Relaxed structures: La2ScFeO6

One point defect at a time was put into La2ScFeO6: La vacancy; O interstitial; Li interstitial. The perfect cell has 30 atoms. Its lattice was held, and the atoms relaxed.

La2ScFeO6 (P-1), spin-polarized, not the ground state, relaxed in PBEsol:
{"group": "P-1", "cell": {"a": 5.582, "b": 5.596, "c": 5.632, "alpha": 89.98, "beta": 60.29, "gamma": 60.08}, "sites": [["Fe", "1g", 0, 0.5, 0.5], ["La", "2i", 0.4859, 0.7623, 0.2653], ["O", "2i", 0.0001, 0.1975, 0.3094], ["O", "2i", 0.0986, 0.6475, 0.1549], ["O", "2i", 0.4928, 0.2, 0.3112], ["Sc", "1a", 0, 0, 0]]}

A neutral La vacancy in La2ScFeO6 (P-1), 30-atom cell, spin-polarized, not the ground state, relaxed in PBEsol:
29
Lattice="-2.8848 1.6143 4.5593 5.6217 -3.2375 4.5788 5.5036 6.4924 4.603" pbc="T T T"
O 2.885 0.048 3.135
O 3.85 2.691 3.347
O 1.034 2.751 3.712
O 4.006 -2.265 3.752
Sc 2.579 1.587 4.532
Sc -2.751 1.554 4.629
O 4.409 0.72 5.469
O -1.15 0.623 5.594
O 4.203 5.307 5.642
La 5.404 3.172 5.724
La 2.837 -1.594 5.79
O 5.808 -1.48 5.82
La -0.078 3.417 5.775
O 1.575 0.496 5.978
O 7.123 0.743 6.031
O 2.723 3.009 6.005
Fe -0.032 -0.023 6.821
Fe 5.553 0.048 6.865
Fe 2.719 4.89 6.893
O 5.234 1.712 7.746
O 2.451 6.678 7.699
O 3.997 -0.579 7.758
O 6.932 4.012 7.774
La 2.653 1.578 7.995
La 8.392 1.714 8.051
O 3.704 4.027 8.379
Sc 5.512 3.387 9.114
O 6.989 2.199 9.979
O 5.797 4.772 10.6

A neutral O interstitial in La2ScFeO6 (P-1), 30-atom cell, spin-polarized, not the ground state, relaxed in PBEsol:
31
Lattice="-2.8848 1.6143 4.5593 5.6217 -3.2375 4.5788 5.5036 6.4924 4.603" pbc="T T T"
Fe 2.826 -1.485 2.377
O 2.875 0.317 3.01
O 4.133 2.808 3.646
O 4.2 -2.038 3.69
O 1.219 2.63 3.732
Sc 2.743 1.575 4.619
O 4.095 5.258 5.448
O 4.309 0.531 5.455
O 1.411 0.359 5.567
La 2.991 -1.549 5.683
La -0.198 3.221 5.65
La 5.44 3.249 5.674
O 5.598 -1.922 6.158
O 2.853 2.919 6.158
Fe 5.575 -0.024 6.878
Fe 2.69 4.843 6.881
O 5.569 1.879 7.612
O 2.956 6.692 7.579
O 4.086 -0.418 8.138
La 2.775 1.616 8.067
La 5.431 6.414 8.133
La 8.184 1.417 8.162
O 4.026 4.26 8.246
O 6.9 4.485 8.292
Sc 2.609 8.062 9.117
Sc 5.557 3.216 9.192
O 6.934 1.823 10.042
O 4.109 7.069 10.1
O 4.167 2.051 10.189
O 5.103 4.784 10.696
O 6.337 4.08 10.922

A neutral Li interstitial in La2ScFeO6 (P-1), 30-atom cell, spin-polarized, not the ground state, relaxed in PBEsol:
31
Lattice="-2.8848 1.6143 4.5593 5.6217 -3.2375 4.5788 5.5036 6.4924 4.603" pbc="T T T"
O 2.704 0.274 3.019
La -0.02 0.002 3.475
O 4.048 2.969 3.563
O 4.248 -1.977 3.671
O 1.16 2.708 3.76
Sc 2.73 1.668 4.543
O 4.247 0.571 5.401
O 4.041 5.288 5.367
La 2.916 -1.416 5.538
O 1.36 0.459 5.508
La 5.389 3.305 5.621
La -0.253 3.254 5.718
O 5.667 -1.923 6.12
O 2.812 2.935 6.167
Fe 5.51 0 6.857
Fe 2.821 4.763 6.852
O 2.944 6.84 7.44
O 5.471 1.968 7.598
La 2.772 1.569 8.053
O 4.113 -0.406 8.189
La 7.87 1.572 8.204
O 4.033 4.442 8.335
O 6.937 4.36 8.275
Sc 5.435 3.31 9.219
O 6.821 2.01 10.118
O 4.041 6.894 10.067
O 4.078 2.104 10.154
O 5.701 4.481 10.889
Li 6.968 3.191 11.423
Fe 5.445 6.451 11.442
Sc 8.232 4.834 13.666
